Relaxed structures: In2BAs3

A uniaxial stress strained In2BAs3 along [0001]. Positive strain is tensile. Indices refer to the conventional cell of the ordered crystal (P3m1). The atoms and the rest of the lattice relaxed, so that the only stress is the imposed one.

In2BAs3 (P3m1), -1% uniaxial strain along [0001], relaxed in PBEsol (GPAW):
{"group": "P3m1", "cell": {"a": 4.007, "c": 9.936}, "sites": [["As", "1a", 0, 0, 0.9621], ["As", "1b", "1/3", "2/3", 0.6979], ["As", "1c", "2/3", "1/3", 0.328], ["B", "1a", 0, 0, 0.7567], ["In", "1b", "1/3", "2/3", 0.4358], ["In", "1c", "2/3", "1/3", 0.0695]]}

In2BAs3 (P3m1), -0.5% uniaxial strain along [0001], relaxed in PBEsol (GPAW):
{"group": "P3m1", "cell": {"a": 4.001, "c": 9.987}, "sites": [["As", "1a", 0, 0, 0.9617], ["As", "1b", "1/3", "2/3", 0.6977], ["As", "1c", "2/3", "1/3", 0.3276], ["B", "1a", 0, 0, 0.757], ["In", "1b", "1/3", "2/3", 0.4362], ["In", "1c", "2/3", "1/3", 0.0698]]}

In2BAs3 (P3m1), +0.5% uniaxial strain along [0001], relaxed in PBEsol (GPAW):
{"group": "P3m1", "cell": {"a": 3.989, "c": 10.087}, "sites": [["As", "1a", 0, 0, 0.9609], ["As", "1b", "1/3", "2/3", 0.6974], ["As", "1c", "2/3", "1/3", 0.3269], ["B", "1a", 0, 0, 0.7576], ["In", "1b", "1/3", "2/3", 0.4369], ["In", "1c", "2/3", "1/3", 0.0704]]}

In2BAs3 (P3m1), +1% uniaxial strain along [0001], relaxed in PBEsol (GPAW):
{"group": "P3m1", "cell": {"a": 3.983, "c": 10.137}, "sites": [["As", "1a", 0, 0, 0.9605], ["As", "1b", "1/3", "2/3", 0.6973], ["As", "1c", "2/3", "1/3", 0.3266], ["B", "1a", 0, 0, 0.7578], ["In", "1b", "1/3", "2/3", 0.4372], ["In", "1c", "2/3", "1/3", 0.0706]]}

In2BAs3 (P3m1), +1% uniaxial strain along [0001], other dimensions held, relaxed in PBEsol (GPAW):
{"group": "P3m1", "cell": {"a": 3.995, "c": 10.137}, "sites": [["As", "1a", 0, 0, 0.9608], ["As", "1b", "1/3", "2/3", 0.6973], ["As", "1c", "2/3", "1/3", 0.3268], ["B", "1a", 0, 0, 0.758], ["In", "1b", "1/3", "2/3", 0.4368], ["In", "1c", "2/3", "1/3", 0.0704]]}
